Relaxed structures: VMnRuZn

In VMnRuZn, one Zn atom in 8 was replaced by Al or Hg. All runs used one cell of 32 atoms, in which the atoms and the lattice relaxed.

Al substituting for Zn in VMnRuZn (F-43m), 1 in 8, spin-polarized, relaxed in r2SCAN (doubtful):
{"group": "F-43m", "cell": {"a": 11.95}, "sites": [["Al", "4d", 0.25, 0.25, 0.75], ["Mn", "16e", 0.1238, 0.1238, 0.6238], ["Mn", "16e", 0.1247, 0.1247, 0.1247], ["Ru", "16e", 0.1255, 0.1255, 0.3745], ["Ru", "16e", 0.1273, 0.1273, 0.8727], ["V", "4a", 0, 0, 0], ["V", "4b", 0, 0, 0.5], ["V", "24g", 0.0007, 0.25, 0.25], ["Zn", "4c", 0.25, 0.25, 0.25], ["Zn", "24f", 0, 0, 0.2492]]}

Al substituting for Zn in VMnRuZn (F-43m), 1 in 8, spin-polarized, relaxed in PBEsol (doubtful):
{"group": "F-43m", "cell": {"a": 11.732}, "sites": [["Al", "4d", 0.25, 0.25, 0.75], ["Mn", "16e", 0.1244, 0.1244, 0.6244], ["Mn", "16e", 0.1249, 0.1249, 0.1249], ["Ru", "16e", 0.1252, 0.1252, 0.3748], ["Ru", "16e", 0.1263, 0.1263, 0.8737], ["V", "4a", 0, 0, 0], ["V", "4b", 0, 0, 0.5], ["V", "24g", 0.0007, 0.25, 0.25], ["Zn", "4c", 0.25, 0.25, 0.25], ["Zn", "24f", 0, 0, 0.2495]]}

Hg substituting for Zn in VMnRuZn (F-43m), 1 in 8, spin-polarized, relaxed in r2SCAN (doubtful):
{"group": "F-43m", "cell": {"a": 12.033}, "sites": [["Hg", "4d", 0.25, 0.25, 0.75], ["Mn", "16e", 0.1214, 0.1214, 0.6214], ["Mn", "16e", 0.1256, 0.1256, 0.1256], ["Ru", "16e", 0.119, 0.119, 0.881], ["Ru", "16e", 0.1252, 0.1252, 0.3748], ["V", "4a", 0, 0, 0], ["V", "4b", 0, 0, 0.5], ["V", "24g", 0.0011, 0.25, 0.25], ["Zn", "4c", 0.25, 0.25, 0.25], ["Zn", "24f", 0, 0, 0.2511]]}

Hg substituting for Zn in VMnRuZn (F-43m), 1 in 8, spin-polarized, relaxed in PBEsol (doubtful):
{"group": "F-43m", "cell": {"a": 11.811}, "sites": [["Hg", "4d", 0.25, 0.25, 0.75], ["Mn", "16e", 0.1214, 0.1214, 0.6214], ["Mn", "16e", 0.1253, 0.1253, 0.1253], ["Ru", "16e", 0.12, 0.12, 0.88], ["Ru", "16e", 0.1251, 0.1251, 0.3749], ["V", "4a", 0, 0, 0], ["V", "4b", 0, 0, 0.5], ["V", "24g", 0.0014, 0.25, 0.25], ["Zn", "4c", 0.25, 0.25, 0.25], ["Zn", "24f", 0, 0, 0.2511]]}
